Relaxed structures: SiGeO4

In SiGeO4, every Ge atom was replaced by C or Ti. Each began in the structure of SiGeO4, and the atoms and the lattice relaxed within its symmetry.

SiGeO4 (P21), relaxed in HSE06 (VASP):
{"group": "P2_1", "cell": {"a": 5.092, "b": 5.08, "c": 14.272, "beta": 90.02}, "sites": [["Ge", "2a", 0.0673, 0.3176, 0.9369], ["Ge", "2a", 0.4337, 0.6938, 0.1901], ["O", "2a", 0.0067, 0.5858, 0.4785], ["O", "2a", 0.0193, 0.6491, 0.9619], ["O", "2a", 0.1021, 0.7301, 0.164], ["O", "2a", 0.1712, 0.747, 0.6454], ["O", "2a", 0.3291, 0.2614, 0.3957], ["O", "2a", 0.3978, 0.2691, 0.9121], ["O", "2a", 0.4847, 0.3884, 0.7149], ["O", "2a", 0.4881, 0.37, 0.2216], ["Si", "2a", 0.0375, 0.2926, 0.4376], ["Si", "2a", 0.4618, 0.695, 0.6854]]}

SiGeO4 (P21), relaxed in PBEsol (Quantum ESPRESSO):
{"group": "P2_1", "cell": {"a": 5.007, "b": 4.993, "c": 14.085, "beta": 90.05}, "sites": [["Ge", "2a", 0.074, 0.3243, 0.9367], ["Ge", "2a", 0.427, 0.6856, 0.1906], ["O", "2a", 0.0111, 0.6082, 0.473], ["O", "2a", 0.0238, 0.6672, 0.9577], ["O", "2a", 0.0844, 0.7264, 0.1687], ["O", "2a", 0.1484, 0.7425, 0.6508], ["O", "2a", 0.352, 0.2649, 0.4017], ["O", "2a", 0.4155, 0.2728, 0.9158], ["O", "2a", 0.4801, 0.3692, 0.7095], ["O", "2a", 0.4823, 0.3498, 0.2181], ["Si", "2a", 0.048, 0.3027, 0.4377], ["Si", "2a", 0.4514, 0.6863, 0.6849]]}

SiGeO4 (P21), relaxed in r2SCAN (VASP):
{"group": "P2_1", "cell": {"a": 4.995, "b": 4.981, "c": 13.985, "beta": 90.06}, "sites": [["Ge", "2a", 0.0773, 0.3278, 0.9366], ["Ge", "2a", 0.4237, 0.683, 0.1908], ["O", "2a", 0.0114, 0.6104, 0.4725], ["O", "2a", 0.0237, 0.6698, 0.9577], ["O", "2a", 0.0817, 0.7266, 0.1689], ["O", "2a", 0.1458, 0.7408, 0.6512], ["O", "2a", 0.3546, 0.2651, 0.4023], ["O", "2a", 0.4182, 0.2737, 0.9158], ["O", "2a", 0.4808, 0.367, 0.7091], ["O", "2a", 0.4816, 0.3475, 0.2181], ["Si", "2a", 0.0501, 0.3044, 0.4378], ["Si", "2a", 0.4492, 0.6838, 0.6846]]}

TiSiO4 (P21), relaxed in HSE06 (VASP):
{"group": "P2_1", "cell": {"a": 5.309, "b": 5.409, "c": 15.148, "beta": 90.06}, "sites": [["O", "2a", 0.0008, 0.9441, 0.2173], ["O", "2a", 0.0038, 0.4167, 0.2549], ["O", "2a", 0.1125, 0.2722, 0.6002], ["O", "2a", 0.2246, 0.2594, 0.11], ["O", "2a", 0.2744, 0.7536, 0.8761], ["O", "2a", 0.3852, 0.7415, 0.3378], ["O", "2a", 0.4896, 0.6272, 0.5288], ["O", "2a", 0.4967, 0.9878, 0.0044], ["Si", "2a", 0.0114, 0.7185, 0.8248], ["Si", "2a", 0.4883, 0.2458, 0.0578], ["Ti", "2a", 0.0653, 0.7171, 0.3006], ["Ti", "2a", 0.433, 0.3161, 0.5652]]}

TiSiO4 (P21), relaxed in PBEsol (Quantum ESPRESSO):
{"group": "P2_1", "cell": {"a": 5.258, "b": 5.37, "c": 14.89, "beta": 90.06}, "sites": [["O", "2a", 0.0019, 0.0673, 0.285], ["O", "2a", 0.0057, 0.5954, 0.238], ["O", "2a", 0.0967, 0.7178, 0.9048], ["O", "2a", 0.2001, 0.7295, 0.3948], ["O", "2a", 0.2993, 0.2447, 0.6329], ["O", "2a", 0.4013, 0.2597, 0.1643], ["O", "2a", 0.4887, 0.3562, 0.9675], ["O", "2a", 0.4895, 0.0266, 0.4905], ["Si", "2a", 0.0225, 0.2845, 0.6776], ["Si", "2a", 0.4768, 0.7584, 0.4412], ["Ti", "2a", 0.0736, 0.2867, 0.1973], ["Ti", "2a", 0.4254, 0.6735, 0.9355]]}

TiSiO4 (P21), relaxed in r2SCAN (VASP):
{"group": "P2_1", "cell": {"a": 5.205, "b": 5.316, "c": 14.664, "beta": 90.02}, "sites": [["O", "2a", 0.002, 0.5808, 0.7123], ["O", "2a", 0.0106, 0.611, 0.2326], ["O", "2a", 0.0806, 0.7112, 0.9091], ["O", "2a", 0.1889, 0.7283, 0.3961], ["O", "2a", 0.3108, 0.2432, 0.6375], ["O", "2a", 0.4173, 0.2568, 0.1667], ["O", "2a", 0.484, 0.3331, 0.9638], ["O", "2a", 0.4883, 0.0327, 0.4885], ["Si", "2a", 0.0285, 0.291, 0.6792], ["Si", "2a", 0.4709, 0.7605, 0.4403], ["Ti", "2a", 0.0819, 0.293, 0.1962], ["Ti", "2a", 0.4165, 0.6585, 0.9361]]}

TiSiO4 (P21), held on the lattice of SiGeO4, relaxed in HSE06 (VASP):
{"group": "P2_1", "cell": {"a": 5.102, "b": 5.084, "c": 14.286, "beta": 90.02}, "sites": [["O", "2a", 0.0064, 0.5879, 0.4759], ["O", "2a", 0.0212, 0.6879, 0.9591], ["O", "2a", 0.0747, 0.7336, 0.1695], ["O", "2a", 0.16, 0.7359, 0.6443], ["O", "2a", 0.3401, 0.26, 0.4027], ["O", "2a", 0.4277, 0.2818, 0.9105], ["O", "2a", 0.4847, 0.3435, 0.2268], ["O", "2a", 0.4882, 0.3718, 0.7042], ["Si", "2a", 0.0437, 0.2909, 0.4396], ["Si", "2a", 0.4554, 0.6795, 0.6784], ["Ti", "2a", 0.0877, 0.3471, 0.935], ["Ti", "2a", 0.4144, 0.68, 0.1962]]}

TiSiO4 (P21), held on the lattice of SiGeO4, relaxed in PBEsol (Quantum ESPRESSO):
{"group": "P2_1", "cell": {"a": 5.007, "b": 4.993, "c": 14.083, "beta": 90.05}, "sites": [["O", "2a", 0.0106, 0.6079, 0.4711], ["O", "2a", 0.0246, 0.7021, 0.9559], ["O", "2a", 0.0599, 0.7308, 0.1726], ["O", "2a", 0.1388, 0.7314, 0.6498], ["O", "2a", 0.3612, 0.2638, 0.4071], ["O", "2a", 0.4425, 0.2845, 0.9144], ["O", "2a", 0.4805, 0.3271, 0.2229], ["O", "2a", 0.484, 0.3551, 0.701], ["Si", "2a", 0.0534, 0.2999, 0.4394], ["Si", "2a", 0.4457, 0.6716, 0.679], ["Ti", "2a", 0.0935, 0.3527, 0.9352], ["Ti", "2a", 0.4086, 0.673, 0.1954]]}

TiSiO4 (P21), held on the lattice of SiGeO4, relaxed in r2SCAN (VASP):
{"group": "P2_1", "cell": {"a": 4.995, "b": 4.981, "c": 13.984, "beta": 90.06}, "sites": [["O", "2a", 0.0111, 0.6097, 0.4707], ["O", "2a", 0.0244, 0.7099, 0.9547], ["O", "2a", 0.0531, 0.7315, 0.1744], ["O", "2a", 0.1367, 0.7301, 0.65], ["O", "2a", 0.3633, 0.2638, 0.4076], ["O", "2a", 0.4494, 0.2862, 0.9151], ["O", "2a", 0.4796, 0.3207, 0.2224], ["O", "2a", 0.4831, 0.3507, 0.6991], ["Si", "2a", 0.0553, 0.3015, 0.4395], ["Si", "2a", 0.4437, 0.668, 0.6786], ["Ti", "2a", 0.0977, 0.3582, 0.9349], ["Ti", "2a", 0.4045, 0.6696, 0.1961]]}
